Relaxed structures: BaNiCu2

In BaNiCu2, every Ba atom was replaced by Ca or Sr. Each began in the structure of BaNiCu2, and the atoms and the lattice relaxed within its symmetry.

BaNiCu2 (R3m), relaxed in AM05 (VASP):
{"group": "R3m", "cell": {"a": 4.178, "c": 15.901}, "sites": [["Ba", "3a", 0, 0, 0.9992], ["Cu", "3a", 0, 0, 0.184], ["Cu", "3a", 0, 0, 0.4973], ["Ni", "3a", 0, 0, 0.8169]]}

CaNiCu2 (R3m), relaxed in AM05 (VASP):
{"group": "R3m", "cell": {"a": 4.083, "c": 14.256}, "sites": [["Ca", "3a", 0, 0, 0.0002], ["Cu", "3a", 0, 0, 0.5042], ["Cu", "3a", 0, 0, 0.8078], ["Ni", "3a", 0, 0, 0.1905]]}

CaNiCu2 (R3m), relaxed in HSE06 (our DFT code):
{"group": "R3m", "cell": {"a": 4.15, "c": 14.373}, "sites": [["Ca", "3a", 0, 0, 0.9998], ["Cu", "3a", 0, 0, 0.5055], ["Cu", "3a", 0, 0, 0.8067], ["Ni", "3a", 0, 0, 0.1907]]}

SrNiCu2 (R3m), relaxed in AM05 (VASP):
{"group": "R3m", "cell": {"a": 4.123, "c": 15.292}, "sites": [["Cu", "3a", 0, 0, 0.1877], ["Cu", "3a", 0, 0, 0.4968], ["Ni", "3a", 0, 0, 0.813], ["Sr", "3a", 0, 0, 0.9999]]}
